Relaxed structures: CoFe

The amount of Ru in CoFe was varied, by putting it in place of one Co atom in cells of 32, 16 and 8 atoms. In each cell the atoms and the lattice relaxed.

Ru substituting for Co in CoFe (Pm-3m), 6.25% Ru, spin-polarized, relaxed in PBE (VASP):
{"group": "Fm-3m", "cell": {"a": 11.409}, "sites": [["Co", "4b", 0, 0, 0.5], ["Co", "8c", 0.25, 0.25, 0.25], ["Co", "24d", 0, 0.25, 0.25], ["Co", "24e", 0, 0, 0.2502], ["Fe", "32f", 0.1245, 0.1245, 0.3755], ["Fe", "32f", 0.1272, 0.1272, 0.1272], ["Ru", "4a", 0, 0, 0]]}

Ru substituting for Co in CoFe (Pm-3m), 12.5% Ru, spin-polarized, relaxed in PBE (VASP):
{"group": "Pm-3m", "cell": {"a": 5.728}, "sites": [["Co", "1b", 0.5, 0.5, 0.5], ["Co", "3c", 0, 0.5, 0.5], ["Co", "3d", 0, 0, 0.5], ["Fe", "8g", 0.2535, 0.2535, 0.2535], ["Ru", "1a", 0, 0, 0]]}

Ru substituting for Co in CoFe (Pm-3m), 25% Ru, spin-polarized, relaxed in PBE (VASP):
{"group": "Im-3m", "cell": {"a": 5.775}, "sites": [["Co", "6b", 0, 0, 0.5], ["Fe", "8c", 0.25, 0.25, 0.25], ["Ru", "2a", 0, 0, 0]]}
